Relaxed structures: NbIrSi

Films of NbIrSi with (001) faces were cut to different thicknesses. Each has the bulk's composition, and bare surfaces. The in-plane lattice was held at the bulk's, and all atoms relaxed.

The (001) surface of NbIrSi (Pnma), 3.6 Å film, relaxed in PBEsol (VASP):
6
Lattice="6.3934 0 0 0 3.7815 0 0 0 15.5108" pbc="T T F"
Si 1.342 0.945 6.613
Nb 3.393 2.836 6.809
Ir 5.414 0.945 7.589
Ir 0.979 2.836 7.922
Nb 3.001 0.945 8.702
Si 5.052 2.836 8.898

The (001) surface of NbIrSi (Pnma), 7.3 Å film, relaxed in PBEsol (VASP):
12
Lattice="6.3934 0 0 0 3.7815 0 0 0 19.142" pbc="T T F"
Si 1.355 0.945 6.742
Nb 3.419 2.836 6.716
Ir 5.344 0.945 7.299
Ir 0.994 2.836 8.228
Si 5.026 2.836 8.712
Nb 3.041 0.945 8.931
Nb 6.238 0.945 10.211
Si 1.829 2.836 10.43
Ir 4.191 2.836 10.914
Ir 2.147 0.945 11.843
Si 4.552 0.945 12.4
Nb 0.223 2.836 12.426

The (001) surface of NbIrSi (Pnma), 10.9 Å film, relaxed in PBEsol (VASP):
18
Lattice="6.3934 0 0 0 3.7815 0 0 0 22.7733" pbc="T T F"
Nb 3.354 2.836 6.706
Si 1.364 0.945 6.76
Ir 5.338 0.945 7.33
Ir 0.964 2.836 8.22
Si 4.991 2.836 8.695
Nb 3.007 0.945 8.976
Nb 6.261 0.945 10.182
Si 1.73 2.836 10.472
Ir 4.131 2.836 10.913
Ir 2.262 0.945 11.86
Si 4.663 0.945 12.301
Nb 0.132 2.836 12.591
Nb 3.386 2.836 13.797
Si 1.402 0.945 14.078
Ir 5.429 0.945 14.553
Ir 1.055 2.836 15.443
Si 5.029 2.836 16.014
Nb 3.039 0.945 16.067

The (001) surface of NbIrSi (Pnma), 14.5 Å film, relaxed in PBEsol (VASP):
24
Lattice="6.3934 0 0 0 3.7815 0 0 0 26.4045" pbc="T T F"
Nb 3.362 2.836 6.705
Si 1.382 0.945 6.761
Ir 5.353 0.945 7.33
Ir 0.978 2.836 8.216
Si 5.002 2.836 8.697
Nb 3.021 0.945 8.982
Nb 6.276 0.945 10.167
Si 1.733 2.836 10.473
Ir 4.137 2.836 10.916
Ir 2.271 0.945 11.849
Si 4.68 0.945 12.285
Nb 0.166 2.836 12.631
Nb 3.363 2.836 13.774
Si 1.484 0.945 14.119
Ir 5.467 0.945 14.555
Ir 0.94 2.836 15.488
Si 4.93 2.836 15.932
Nb 3.079 0.945 16.237
Nb 6.217 0.945 17.422
Si 1.806 2.836 17.707
Ir 4.174 2.836 18.189
Ir 2.156 0.945 19.075
Si 4.578 0.945 19.643
Nb 0.166 2.836 19.699
